Monoclinic Bi2TiAlO6 from first principles

Bi2TiAlO6 was derived from Bi2FeAlO6 (C2/m; itself made from BiFeO3 by substitution) by replacing Fe by Sc, then replacing Sc by Ti.

Method
PBEsol: plane-wave DFT (GPAW), gave the structure
SevenNet-l3i5: machine-learned potential, relaxed for itself

Computing times, on virtual CPUs of a shared server
Method | k-points | One run
PBEsol (GPAW) | 8×8×4 | 1.8 min on 8 CPUs
r2SCAN (VASP) | 8×8×4 | not given
SevenNet-l3i5 | n/a | under 1 s on 1 CPU
One run is the wall time to compute the 10-atom cell from scratch, at fixed geometry with those k-points, plus any analysis of its bands, orbitals and charges, which differs between methods.

A machine-learned potential finds that this structure, once disturbed, distorts and gains at least 32 meV per atom. The density of states is a broadened average over interpolated bands, and can be 20% or more from the value at the Fermi level itself.

Structure
{"space_group": "C2/m (No. 12)", "abc_angstrom": [5.531, 5.441, 7.705], "angles": [90, 90.56, 90], "sites": [["O", "4i", 0.4758, 0, 0.2566], ["O", "4e", 0.25, 0.25, 0], ["O", "4f", 0.25, 0.25, 0.5], ["Al", "2d", 0, 0.5, 0.5], ["Ti", "2b", 0, 0.5, 0], ["Bi", "4i", 0.0501, 0, 0.2635]]}

Properties
Property | Method and value
Formation energy (eV/atom) | PBEsol gives −2.067, SevenNet-l3i5 gives −2.003
Volume per atom (Å³) | PBEsol gives 11.59, SevenNet-l3i5 gives 11.92
Density of states at E_F (states/eV per atom) | PBEsol gives 0.31

It has no band gap in PBEsol, and the states at the Fermi level are mainly Ti d and Bi p.

Stability
At 0 K, SevenNet-l3i5 finds it unstable, with imaginary vibration at the zone centre (down to 110i cm⁻¹).